Relaxed structures: TiNbAl6

Hydrostatic pressure was applied to TiNbAl6. The atoms and the lattice relaxed at each pressure.

TiNbAl6 (Cmme), relaxed in r2SCAN (VASP):
{"group": "Cmme", "cell": {"a": 5.409, "b": 8.575, "c": 10.817}, "sites": [["Al", "4a", 0.25, 0, 0], ["Al", "4b", 0.25, 0, 0.5], ["Al", "4g", 0, 0.25, 0.1269], ["Al", "4g", 0, 0.25, 0.6238], ["Al", "8l", 0.25, 0, 0.2506], ["Nb", "4g", 0, 0.25, 0.8755], ["Ti", "4g", 0, 0.25, 0.3759]]}

TiNbAl6 (Cmme), relaxed in PBEsol (GPAW):
{"group": "Cmme", "cell": {"a": 5.404, "b": 8.576, "c": 10.807}, "sites": [["Al", "4a", 0.25, 0, 0], ["Al", "4b", 0.25, 0, 0.5], ["Al", "4g", 0, 0.25, 0.3731], ["Al", "4g", 0, 0.25, 0.8763], ["Al", "8l", 0.25, 0, 0.2494], ["Nb", "4g", 0, 0.25, 0.6244], ["Ti", "4g", 0, 0.25, 0.1242]]}

TiNbAl6 (Cmme), relaxed in r2SCAN-L (VASP):
{"group": "Cmme", "cell": {"a": 5.396, "b": 8.554, "c": 10.795}, "sites": [["Al", "4a", 0.25, 0, 0], ["Al", "4b", 0.25, 0, 0.5], ["Al", "4g", 0, 0.25, 0.1268], ["Al", "4g", 0, 0.25, 0.6238], ["Al", "8l", 0.25, 0, 0.2506], ["Nb", "4g", 0, 0.25, 0.8756], ["Ti", "4g", 0, 0.25, 0.3758]]}

TiNbAl6 (Cmme), at 2 GPa, relaxed in r2SCAN (VASP):
{"group": "Cmme", "cell": {"a": 5.382, "b": 8.528, "c": 10.763}, "sites": [["Al", "4a", 0.25, 0, 0], ["Al", "4b", 0.25, 0, 0.5], ["Al", "4g", 0, 0.25, 0.127], ["Al", "4g", 0, 0.25, 0.6237], ["Al", "8l", 0.25, 0, 0.2507], ["Nb", "4g", 0, 0.25, 0.8755], ["Ti", "4g", 0, 0.25, 0.3759]]}

TiNbAl6 (Cmme), at 2 GPa, relaxed in PBEsol (GPAW):
{"group": "Cmme", "cell": {"a": 5.377, "b": 8.528, "c": 10.752}, "sites": [["Al", "4a", 0.25, 0, 0], ["Al", "4b", 0.25, 0, 0.5], ["Al", "4g", 0, 0.25, 0.127], ["Al", "4g", 0, 0.25, 0.6236], ["Al", "8l", 0.25, 0, 0.2507], ["Nb", "4g", 0, 0.25, 0.8756], ["Ti", "4g", 0, 0.25, 0.3758]]}

TiNbAl6 (Cmme), at 4 GPa, relaxed in r2SCAN (VASP):
{"group": "Cmme", "cell": {"a": 5.357, "b": 8.485, "c": 10.713}, "sites": [["Al", "4a", 0.25, 0, 0], ["Al", "4b", 0.25, 0, 0.5], ["Al", "4g", 0, 0.25, 0.373], ["Al", "4g", 0, 0.25, 0.8764], ["Al", "8l", 0.25, 0, 0.2492], ["Nb", "4g", 0, 0.25, 0.6245], ["Ti", "4g", 0, 0.25, 0.1241]]}

TiNbAl6 (Cmme), at 4 GPa, relaxed in PBEsol (GPAW):
{"group": "Cmme", "cell": {"a": 5.351, "b": 8.484, "c": 10.7}, "sites": [["Al", "4a", 0.25, 0, 0], ["Al", "4b", 0.25, 0, 0.5], ["Al", "4g", 0, 0.25, 0.1271], ["Al", "4g", 0, 0.25, 0.6235], ["Al", "8l", 0.25, 0, 0.2508], ["Nb", "4g", 0, 0.25, 0.8756], ["Ti", "4g", 0, 0.25, 0.3758]]}

TiNbAl6 (Cmme), at 6 GPa, relaxed in r2SCAN (VASP):
{"group": "Cmme", "cell": {"a": 5.333, "b": 8.444, "c": 10.665}, "sites": [["Al", "4a", 0.25, 0, 0], ["Al", "4b", 0.25, 0, 0.5], ["Al", "4g", 0, 0.25, 0.3729], ["Al", "4g", 0, 0.25, 0.8765], ["Al", "8l", 0.25, 0, 0.2492], ["Nb", "4g", 0, 0.25, 0.6245], ["Ti", "4g", 0, 0.25, 0.1241]]}

TiNbAl6 (Cmme), at 6 GPa, relaxed in PBEsol (GPAW):
{"group": "Cmme", "cell": {"a": 5.327, "b": 8.442, "c": 10.651}, "sites": [["Al", "4a", 0.25, 0, 0], ["Al", "4b", 0.25, 0, 0.5], ["Al", "4g", 0, 0.25, 0.1272], ["Al", "4g", 0, 0.25, 0.6234], ["Al", "8l", 0.25, 0, 0.2509], ["Nb", "4g", 0, 0.25, 0.8755], ["Ti", "4g", 0, 0.25, 0.3758]]}

TiNbAl6 (Cmme), at 8 GPa, relaxed in r2SCAN (VASP):
{"group": "Cmme", "cell": {"a": 5.31, "b": 8.406, "c": 10.62}, "sites": [["Al", "4a", 0.25, 0, 0], ["Al", "4b", 0.25, 0, 0.5], ["Al", "4g", 0, 0.25, 0.1272], ["Al", "4g", 0, 0.25, 0.6235], ["Al", "8l", 0.25, 0, 0.2509], ["Nb", "4g", 0, 0.25, 0.8754], ["Ti", "4g", 0, 0.25, 0.3759]]}

TiNbAl6 (Cmme), at 8 GPa, relaxed in PBEsol (GPAW):
{"group": "Cmme", "cell": {"a": 5.304, "b": 8.403, "c": 10.605}, "sites": [["Al", "4a", 0.25, 0, 0], ["Al", "4b", 0.25, 0, 0.5], ["Al", "4g", 0, 0.25, 0.1273], ["Al", "4g", 0, 0.25, 0.6234], ["Al", "8l", 0.25, 0, 0.2509], ["Nb", "4g", 0, 0.25, 0.8755], ["Ti", "4g", 0, 0.25, 0.3758]]}

TiNbAl6 (Cmme), at 8 GPa, relaxed in r2SCAN-L (VASP):
{"group": "Cmme", "cell": {"a": 5.298, "b": 8.385, "c": 10.599}, "sites": [["Al", "4a", 0.25, 0, 0], ["Al", "4b", 0.25, 0, 0.5], ["Al", "4g", 0, 0.25, 0.1273], ["Al", "4g", 0, 0.25, 0.6234], ["Al", "8l", 0.25, 0, 0.251], ["Nb", "4g", 0, 0.25, 0.8754], ["Ti", "4g", 0, 0.25, 0.3759]]}
